Relaxed structures: Sc6GaTe2

One point defect at a time was put into Sc6GaTe2: Sc vacancy (12-fold site); Te-on-Sc antisite (12-fold site); Te vacancy. The perfect cell has 27 atoms. Its lattice was held, and the atoms relaxed.

A neutral Sc vacancy (12-fold site) in Sc6GaTe2 (P-62m), 27-atom cell, relaxed in PBEsol:
26
Lattice="3.8019 -6.5851 -3.8936 -7.6038 0 -3.8936 3.8019 6.5851 -3.8936" pbc="T T T"
Ga 0.882 0 -11.176
Sc -1.039 -1.562 -9.814
Sc -1.039 1.562 -9.814
Ga 0.679 0 -8.182
Sc -2.216 -3.907 -7.878
Sc -3.151 0 -7.89
Sc -2.216 3.907 -7.878
Sc 1.515 -2.692 -7.788
Sc 4.232 0 -7.767
Sc 1.515 2.692 -7.788
Sc -0.913 -1.517 -6.161
Sc -0.913 1.517 -6.161
Te -3.778 -2.211 -5.889
Te -3.778 2.211 -5.889
Te -0.023 -4.346 -5.834
Te 3.673 -2.272 -5.825
Te 3.673 2.272 -5.825
Te -0.023 4.346 -5.834
Sc 1.794 0 -5.674
Sc 2.852 -5.103 -5.437
Sc 2.852 5.103 -5.437
Ga -0.295 0 -3.866
Sc 1.393 -2.614 -3.845
Sc -3.15 0 -3.845
Sc 1.393 2.614 -3.845
Sc 1.833 0 -2.084

A neutral Te-on-Sc antisite (12-fold site) in Sc6GaTe2 (P-62m), 27-atom cell, relaxed in PBEsol:
27
Lattice="3.8019 -6.5851 -3.8936 -7.6038 0 -3.8936 3.8019 6.5851 -3.8936" pbc="T T T"
Te 1.584 0 -9.883
Sc -0.939 -1.591 -9.718
Sc -0.939 1.591 -9.718
Sc 1.604 -2.463 -7.878
Sc 4.457 0 -7.919
Ga 7.261 0 -7.924
Sc 1.604 2.463 -7.878
Sc -2.259 -3.981 -7.765
Sc -2.259 3.981 -7.765
Sc -3.043 0 -7.727
Ga -0.18 0 -7.643
Te 0.195 -4.219 -5.874
Te 0.195 4.219 -5.874
Te -3.796 -2.204 -5.798
Te 3.834 -2.151 -5.845
Sc 1.876 0 -5.814
Te -3.796 2.204 -5.798
Te 3.834 2.151 -5.845
Sc -0.951 -1.629 -5.747
Sc -5.771 0 -5.744
Sc -0.951 1.629 -5.747
Ga 0.088 0 -3.884
Sc 1.601 -2.61 -3.843
Sc -3.128 0 -3.785
Sc 1.601 2.61 -3.843
Sc -0.861 -1.664 -2.055
Sc -0.861 1.664 -2.055

A neutral Te vacancy in Sc6GaTe2 (P-62m), 27-atom cell, relaxed in PBEsol:
{"group": "R3", "cell": {"a": 13.17, "c": 11.681}, "sites": [["Ga", "9b", 0.0022, 0.6592, 0.9998], ["Sc", "9b", 0.0679, 0.2003, 0.6736], ["Sc", "9b", 0.0689, 0.2035, 0.9989], ["Sc", "9b", 0.0698, 0.2055, 0.3273], ["Sc", "9b", 0.1594, 0.7455, 0.8288], ["Sc", "9b", 0.1623, 0.7498, 0.5071], ["Sc", "9b", 0.1741, 0.7432, 0.1639], ["Te", "3a", 0, 0, 0.1676], ["Te", "3a", 0, 0, 0.8349], ["Te", "9b", 0.0004, 0.3327, 0.1663]]}
